Relaxed structures: Ni15AgB8

A second Ag atom was put on Ni sites at different distances from the first, in Ag-doped Ni2B. All runs used one cell of 24 atoms, in which the atoms and the lattice relaxed.

Ni15AgB8 (Imm2), relaxed in r2SCAN:
{"group": "Imm2", "cell": {"a": 7.078, "b": 8.541, "c": 7.003}, "sites": [["Ag", "2a", 0, 0, 0.6611], ["B", "8e", 0.2357, 0.3619, 0.2551], ["B", "8e", 0.2477, 0.3775, 0.7506], ["Ni", "2a", 0, 0, 0.313], ["Ni", "2b", 0, 0.5, 0.3281], ["Ni", "2b", 0, 0.5, 0.6658], ["Ni", "4c", 0.1667, 0.5, 0.0004], ["Ni", "4c", 0.173, 0, 0.9963], ["Ni", "4d", 0, 0.2484, 0.1686], ["Ni", "4d", 0, 0.2562, 0.8335], ["Ni", "8e", 0.1703, 0.2508, 0.5028]]}

Ni15AgB8 (Imm2), relaxed in PBEsol:
{"group": "Imm2", "cell": {"a": 7.059, "b": 8.524, "c": 6.992}, "sites": [["Ag", "2a", 0, 0, 0.6616], ["B", "8e", 0.2365, 0.3629, 0.2548], ["B", "8e", 0.2479, 0.3771, 0.7505], ["Ni", "2a", 0, 0, 0.3138], ["Ni", "2b", 0, 0.5, 0.3286], ["Ni", "2b", 0, 0.5, 0.6659], ["Ni", "4c", 0.1667, 0.5, 0.0004], ["Ni", "4c", 0.1727, 0, 0.9967], ["Ni", "4d", 0, 0.2486, 0.1685], ["Ni", "4d", 0, 0.2561, 0.8337], ["Ni", "8e", 0.1701, 0.2507, 0.5025]]}

Ni7AgB4 (Immm), close pair, relaxed in r2SCAN:
{"group": "Immm", "cell": {"a": 7.031, "b": 7.203, "c": 8.656}, "sites": [["Ag", "4e", 0.1792, 0, 0], ["B", "16o", 0.2464, 0.2327, 0.3649], ["Ni", "4f", 0.1687, 0, 0.5], ["Ni", "4g", 0, 0.3343, 0], ["Ni", "4h", 0, 0.3192, 0.5], ["Ni", "8l", 0, 0.1713, 0.25], ["Ni", "8m", 0.1657, 0.5, 0.2441]]}

Ni7AgB4 (Immm), close pair, relaxed in PBEsol:
{"group": "Immm", "cell": {"a": 7.023, "b": 7.173, "c": 8.63}, "sites": [["Ag", "4e", 0.1788, 0, 0], ["B", "16o", 0.2463, 0.2338, 0.3656], ["Ni", "4f", 0.1684, 0, 0.5], ["Ni", "4g", 0, 0.3343, 0], ["Ni", "4h", 0, 0.3203, 0.5], ["Ni", "8l", 0, 0.1709, 0.25], ["Ni", "8m", 0.1656, 0.5, 0.2441]]}

Ni7AgB4 (Imma), middle pair, relaxed in r2SCAN:
{"group": "Imma", "cell": {"a": 7.148, "b": 8.69, "c": 7.059}, "sites": [["Ag", "4e", 0, 0.25, 0.332], ["B", "8g", 0.25, 0.0925, 0.25], ["B", "8g", 0.25, 0.1324, 0.75], ["Ni", "4e", 0, 0.25, 0.6803], ["Ni", "8f", 0.1711, 0, 0.5], ["Ni", "8h", 0, 0.0081, 0.8331], ["Ni", "8i", 0.1708, 0.25, 0.0004]]}

Ni7AgB4 (Imma), middle pair, relaxed in PBEsol:
{"group": "Imma", "cell": {"a": 7.125, "b": 8.656, "c": 7.046}, "sites": [["Ag", "4e", 0, 0.25, 0.3325], ["B", "8g", 0.25, 0.0953, 0.25], ["B", "8g", 0.25, 0.1314, 0.75], ["Ni", "4e", 0, 0.25, 0.6801], ["Ni", "8f", 0.1709, 0, 0.5], ["Ni", "8h", 0, 0.0078, 0.8335], ["Ni", "8i", 0.1705, 0.25, 0.0007]]}

Ni7AgB4 (Amm2), far pair, relaxed in r2SCAN:
{"group": "Amm2", "cell": {"a": 4.344, "b": 7.17, "c": 7.03}, "sites": [["Ag", "2a", 0, 0, 0.656], ["B", "8f", 0.2728, 0.2371, 0.2574], ["Ni", "2a", 0, 0, 0.3073], ["Ni", "2b", 0.5, 0, 0.1698], ["Ni", "2b", 0.5, 0, 0.8361], ["Ni", "4d", 0, 0.1708, 0.9931], ["Ni", "4e", 0.5, 0.1731, 0.5074]]}

Ni7AgB4 (Amm2), far pair, relaxed in PBEsol:
{"group": "Amm2", "cell": {"a": 4.325, "b": 7.147, "c": 7.022}, "sites": [["Ag", "2a", 0, 0, 0.6572], ["B", "8f", 0.271, 0.2379, 0.2566], ["Ni", "2a", 0, 0, 0.3095], ["Ni", "2b", 0.5, 0, 0.1696], ["Ni", "2b", 0.5, 0, 0.8365], ["Ni", "4d", 0, 0.1703, 0.9945], ["Ni", "4e", 0.5, 0.1724, 0.506]]}
